Relaxed structures: Ag2CdSiSeTe3

Biaxial strain was applied to Ag2CdSiSeTe3 in the (100) plane. Positive strain is tensile. Indices refer to the conventional cell of the ordered crystal (Cm). The atoms and the rest of the lattice relaxed, so that the only stress is the imposed one.

Ag2CdSiSeTe3 (Cm), relaxed in HISS (our DFT code):
{"group": "Cm", "cell": {"a": 8.647, "b": 8.771, "c": 7.591, "beta": 124.0}, "sites": [["Ag", "4b", 0.0025, 0.2363, 0.0002], ["Cd", "2a", 0.0094, 0.5, 0.5167], ["Se", "2a", 0.3897, 0.5, 0.736], ["Si", "2a", 0.4964, 0.5, 0.5203], ["Te", "2a", 0.3476, 0, 0.76], ["Te", "4b", 0.3867, 0.2738, 0.2767]]}

Ag2CdSiSeTe3 (Cm), relaxed in LDA (CP2K):
{"group": "Cm", "cell": {"a": 8.588, "b": 8.702, "c": 7.423, "beta": 124.53}, "sites": [["Ag", "4b", 0.0064, 0.2346, 0.9982], ["Cd", "2a", 0.0053, 0.5, 0.5183], ["Se", "2a", 0.3868, 0.5, 0.7441], ["Si", "2a", 0.4932, 0.5, 0.5205], ["Te", "2a", 0.3517, 0, 0.7707], ["Te", "4b", 0.3859, 0.2711, 0.2684]]}

Ag2CdSiSeTe3 (Cm), -1.2% biaxial strain in the (100) plane, relaxed in HSE06 (our DFT code):
{"group": "Cm", "cell": {"a": 8.726, "b": 8.712, "c": 7.515, "beta": 123.54}, "sites": [["Ag", "4b", 0.0087, 0.2364, 0.0021], ["Cd", "2a", 0.0082, 0.5, 0.5186], ["Se", "2a", 0.3863, 0.5, 0.7368], ["Si", "2a", 0.4951, 0.5, 0.5204], ["Te", "2a", 0.3433, 0, 0.7613], ["Te", "4b", 0.3856, 0.2728, 0.2728]]}

Ag2CdSiSeTe3 (Cm), -1.2% biaxial strain in the (100) plane, relaxed in PBEsol (our DFT code):
{"group": "Cm", "cell": {"a": 8.682, "b": 8.648, "c": 7.366, "beta": 124.08}, "sites": [["Ag", "4b", 0.0136, 0.2354, 0.0009], ["Cd", "2a", 0.0026, 0.5, 0.5201], ["Se", "2a", 0.3818, 0.5, 0.7415], ["Si", "2a", 0.4919, 0.5, 0.5207], ["Te", "2a", 0.3458, 0, 0.7708], ["Te", "4b", 0.3861, 0.2706, 0.2659]]}

Ag2CdSiSeTe3 (Cm), -1.2% biaxial strain in the (100) plane, relaxed in r2SCAN (our DFT code):
{"group": "Cm", "cell": {"a": 8.734, "b": 8.709, "c": 7.482, "beta": 123.66}, "sites": [["Ag", "4b", 0.0127, 0.2351, 0.0015], ["Cd", "2a", 0.004, 0.5, 0.5199], ["Se", "2a", 0.3827, 0.5, 0.7365], ["Si", "2a", 0.4928, 0.5, 0.5204], ["Te", "2a", 0.3428, 0, 0.7661], ["Te", "4b", 0.3869, 0.2722, 0.2704]]}

Ag2CdSiSeTe3 (Cm), -1.2% biaxial strain in the (100) plane, relaxed in HISS (our DFT code):
{"group": "Cm", "cell": {"a": 8.674, "b": 8.666, "c": 7.5, "beta": 123.4}, "sites": [["Ag", "4b", 0.0079, 0.2362, 0.0021], ["Cd", "2a", 0.0095, 0.5, 0.5189], ["Se", "2a", 0.3861, 0.5, 0.7353], ["Si", "2a", 0.4953, 0.5, 0.5201], ["Te", "2a", 0.3428, 0, 0.7594], ["Te", "4b", 0.386, 0.2728, 0.2744]]}

Ag2CdSiSeTe3 (Cm), -2.4% biaxial strain in the (100) plane, relaxed in HSE06 (our DFT code):
{"group": "Cm", "cell": {"a": 8.758, "b": 8.607, "c": 7.424, "beta": 122.95}, "sites": [["Ag", "4b", 0.0155, 0.2361, 0.0035], ["Cd", "2a", 0.0065, 0.5, 0.5215], ["Se", "2a", 0.3815, 0.5, 0.7357], ["Si", "2a", 0.493, 0.5, 0.5201], ["Te", "2a", 0.3374, 0, 0.7617], ["Te", "4b", 0.3859, 0.2718, 0.2703]]}

Ag2CdSiSeTe3 (Cm), -2.4% biaxial strain in the (100) plane, relaxed in PBEsol (our DFT code):
{"group": "Cm", "cell": {"a": 8.721, "b": 8.543, "c": 7.277, "beta": 123.53}, "sites": [["Ag", "4b", 0.0217, 0.2347, 0.0016], ["Cd", "2a", 0.4987, 0, 0.5238], ["Se", "2a", 0.3752, 0.5, 0.7391], ["Si", "2a", 0.4891, 0.5, 0.5206], ["Te", "2a", 0.3393, 0, 0.7732], ["Te", "4b", 0.3878, 0.2696, 0.2634]]}

Ag2CdSiSeTe3 (Cm), -2.4% biaxial strain in the (100) plane, relaxed in r2SCAN (our DFT code):
{"group": "Cm", "cell": {"a": 8.768, "b": 8.603, "c": 7.391, "beta": 123.05}, "sites": [["Ag", "4b", 0.0205, 0.2347, 0.0025], ["Cd", "2a", 0.0011, 0.5, 0.5234], ["Se", "2a", 0.3769, 0.5, 0.7349], ["Si", "2a", 0.4902, 0.5, 0.5201], ["Te", "2a", 0.3363, 0, 0.7675], ["Te", "4b", 0.3879, 0.2711, 0.268]]}

Ag2CdSiSeTe3 (Cm), -2.4% biaxial strain in the (100) plane, relaxed in HISS (our DFT code):
{"group": "Cm", "cell": {"a": 8.704, "b": 8.561, "c": 7.409, "beta": 122.77}, "sites": [["Ag", "4b", 0.0143, 0.2361, 0.0037], ["Cd", "2a", 0.0089, 0.5, 0.5219], ["Se", "2a", 0.382, 0.5, 0.7346], ["Si", "2a", 0.4936, 0.5, 0.5197], ["Te", "2a", 0.3371, 0, 0.7592], ["Te", "4b", 0.3858, 0.2717, 0.272]]}

Ag2CdSiSeTe3 (Cm), -3.6% biaxial strain in the (100) plane, relaxed in HSE06 (our DFT code):
{"group": "Cm", "cell": {"a": 8.79, "b": 8.501, "c": 7.333, "beta": 122.3}, "sites": [["Ag", "4b", 0.023, 0.2354, 0.0043], ["Cd", "2a", 0.0041, 0.5, 0.5258], ["Se", "2a", 0.3761, 0.5, 0.7342], ["Si", "2a", 0.4905, 0.5, 0.5194], ["Te", "2a", 0.3309, 0, 0.7635], ["Te", "4b", 0.3869, 0.2704, 0.2676]]}

Ag2CdSiSeTe3 (Cm), -3.6% biaxial strain in the (100) plane, relaxed in PBEsol (our DFT code):
{"group": "Cm", "cell": {"a": 8.757, "b": 8.438, "c": 7.187, "beta": 122.96}, "sites": [["Ag", "4b", 0.0297, 0.234, 0.0012], ["Cd", "2a", 0.4947, 0, 0.5288], ["Se", "2a", 0.3688, 0.5, 0.7368], ["Si", "2a", 0.4862, 0.5, 0.5203], ["Te", "2a", 0.3325, 0, 0.7768], ["Te", "4b", 0.3899, 0.2682, 0.2608]]}

Ag2CdSiSeTe3 (Cm), -3.6% biaxial strain in the (100) plane, relaxed in r2SCAN (our DFT code):
{"group": "Cm", "cell": {"a": 8.802, "b": 8.497, "c": 7.3, "beta": 122.41}, "sites": [["Ag", "4b", 0.0281, 0.2344, 0.0026], ["Cd", "2a", 0.4984, 0, 0.528], ["Se", "2a", 0.3714, 0.5, 0.7335], ["Si", "2a", 0.4874, 0.5, 0.5195], ["Te", "2a", 0.3295, 0, 0.7694], ["Te", "4b", 0.3893, 0.2697, 0.2655]]}

Ag2CdSiSeTe3 (Cm), -3.6% biaxial strain in the (100) plane, relaxed in HISS (our DFT code):
{"group": "Cm", "cell": {"a": 8.735, "b": 8.455, "c": 7.318, "beta": 122.11}, "sites": [["Ag", "4b", 0.0214, 0.2358, 0.0047], ["Cd", "2a", 0.0073, 0.5, 0.5259], ["Se", "2a", 0.377, 0.5, 0.7336], ["Si", "2a", 0.4911, 0.5, 0.519], ["Te", "2a", 0.3306, 0, 0.76], ["Te", "4b", 0.3863, 0.2703, 0.2694]]}

Ag2CdSiSeTe3 (Cm), -3.6% biaxial strain in the (100) plane, relaxed in LDA (CP2K):
{"group": "Cm", "cell": {"a": 8.7, "b": 8.387, "c": 7.157, "beta": 122.78}, "sites": [["Ag", "4b", 0.0282, 0.2334, 0.0003], ["Cd", "2a", 0.4978, 0, 0.5299], ["Se", "2a", 0.3695, 0.5, 0.7379], ["Si", "2a", 0.4862, 0.5, 0.5201], ["Te", "2a", 0.3328, 0, 0.7755], ["Te", "4b", 0.3895, 0.268, 0.2613]]}

Ag2CdSiSeTe3 (Cm), -3.6% biaxial strain in the (100) plane, other dimensions held, relaxed in HSE06 (our DFT code):
{"group": "Cm", "cell": {"a": 8.598, "b": 8.501, "c": 7.333, "beta": 123.14}, "sites": [["Ag", "4b", 0.0222, 0.2322, 0], ["Cd", "2a", 0.4951, 0, 0.5241], ["Se", "2a", 0.3721, 0.5, 0.7313], ["Si", "2a", 0.4887, 0.5, 0.5191], ["Te", "2a", 0.3365, 0, 0.7726], ["Te", "4b", 0.3923, 0.2706, 0.2697]]}

Ag2CdSiSeTe3 (Cm), -3.6% biaxial strain in the (100) plane, other dimensions held, relaxed in PBEsol (our DFT code):
{"group": "Cm", "cell": {"a": 8.544, "b": 8.438, "c": 7.187, "beta": 123.65}, "sites": [["Ag", "4b", 0.0324, 0.2303, 0.9944], ["Cd", "2a", 0.4783, 0, 0.5247], ["Se", "2a", 0.3601, 0.5, 0.7322], ["Si", "2a", 0.4821, 0.5, 0.5204], ["Te", "2a", 0.336, 0, 0.7896], ["Te", "4b", 0.4001, 0.2686, 0.2655]]}

Ag2CdSiSeTe3 (Cm), -3.6% biaxial strain in the (100) plane, other dimensions held, relaxed in r2SCAN (our DFT code):
{"group": "Cm", "cell": {"a": 8.602, "b": 8.497, "c": 7.3, "beta": 123.27}, "sites": [["Ag", "4b", 0.029, 0.2307, 0.9974], ["Cd", "2a", 0.4854, 0, 0.5247], ["Se", "2a", 0.3649, 0.5, 0.7295], ["Si", "2a", 0.4848, 0.5, 0.5198], ["Te", "2a", 0.3345, 0, 0.7804], ["Te", "4b", 0.3969, 0.2702, 0.2687]]}

Ag2CdSiSeTe3 (Cm), -3.6% biaxial strain in the (100) plane, other dimensions held, relaxed in HISS (our DFT code):
{"group": "Cm", "cell": {"a": 8.548, "b": 8.455, "c": 7.318, "beta": 122.99}, "sites": [["Ag", "4b", 0.0192, 0.233, 0.0009], ["Cd", "2a", 0.0002, 0.5, 0.5243], ["Se", "2a", 0.3747, 0.5, 0.7316], ["Si", "2a", 0.4901, 0.5, 0.5188], ["Te", "2a", 0.337, 0, 0.768], ["Te", "4b", 0.3906, 0.2706, 0.2712]]}
